Relaxed structures: WMo3S3Se5

Biaxial strain was applied to WMo3S3Se5 in the (0001) plane. Positive strain is tensile. Indices refer to the conventional cell of the ordered crystal (P3m1). The atoms and the rest of the lattice relaxed, so that the only stress is the imposed one.

WMo3S3Se5 (P3m1), -1.2% biaxial strain in the (0001) plane, relaxed in PBE+D3(BJ) (GPAW):
{"group": "P3m1", "cell": {"a": 3.188, "c": 25.09}, "sites": [["Mo", "1a", 0, 0, 0.8686], ["Mo", "1c", "2/3", "1/3", 0.1253], ["Mo", "1c", "2/3", "1/3", 0.6212], ["S", "1a", 0, 0, 0.5598], ["S", "1c", "2/3", "1/3", 0.4444], ["S", "1c", "2/3", "1/3", 0.8072], ["Se", "1a", 0, 0, 0.0573], ["Se", "1a", 0, 0, 0.1933], ["Se", "1a", 0, 0, 0.6896], ["Se", "1c", "2/3", "1/3", 0.3136], ["Se", "1c", "2/3", "1/3", 0.937], ["W", "1a", 0, 0, 0.3825]]}

WMo3S3Se5 (P3m1), -2.4% biaxial strain in the (0001) plane, relaxed in PBE+D3(BJ) (GPAW):
{"group": "P3m1", "cell": {"a": 3.15, "c": 25.21}, "sites": [["Mo", "1a", 0, 0, 0.8685], ["Mo", "1c", "2/3", "1/3", 0.1253], ["Mo", "1c", "2/3", "1/3", 0.6212], ["S", "1a", 0, 0, 0.5596], ["S", "1c", "2/3", "1/3", 0.4448], ["S", "1c", "2/3", "1/3", 0.8068], ["Se", "1a", 0, 0, 0.0571], ["Se", "1a", 0, 0, 0.1936], ["Se", "1a", 0, 0, 0.6899], ["Se", "1c", "2/3", "1/3", 0.3135], ["Se", "1c", "2/3", "1/3", 0.9372], ["W", "1a", 0, 0, 0.3826]]}

WMo3S3Se5 (P3m1), -3.6% biaxial strain in the (0001) plane, relaxed in PBE+D3(BJ) (GPAW):
{"group": "P3m1", "cell": {"a": 3.111, "c": 25.332}, "sites": [["Mo", "1a", 0, 0, 0.8684], ["Mo", "1c", "2/3", "1/3", 0.1254], ["Mo", "1c", "2/3", "1/3", 0.6211], ["S", "1a", 0, 0, 0.5593], ["S", "1c", "2/3", "1/3", 0.4451], ["S", "1c", "2/3", "1/3", 0.8066], ["Se", "1a", 0, 0, 0.0568], ["Se", "1a", 0, 0, 0.194], ["Se", "1a", 0, 0, 0.6901], ["Se", "1c", "2/3", "1/3", 0.3132], ["Se", "1c", "2/3", "1/3", 0.9375], ["W", "1a", 0, 0, 0.3826]]}

WMo3S3Se5 (P3m1), -3.6% biaxial strain in the (0001) plane, other dimensions held, relaxed in PBE+D3(BJ) (GPAW):
{"group": "P3m1", "cell": {"a": 3.111, "c": 24.974}, "sites": [["Mo", "1a", 0, 0, 0.8683], ["Mo", "1c", "2/3", "1/3", 0.1253], ["Mo", "1c", "2/3", "1/3", 0.6211], ["S", "1a", 0, 0, 0.5585], ["S", "1c", "2/3", "1/3", 0.446], ["S", "1c", "2/3", "1/3", 0.8057], ["Se", "1a", 0, 0, 0.0559], ["Se", "1a", 0, 0, 0.1947], ["Se", "1a", 0, 0, 0.691], ["Se", "1c", "2/3", "1/3", 0.3125], ["Se", "1c", "2/3", "1/3", 0.9382], ["W", "1a", 0, 0, 0.3828]]}
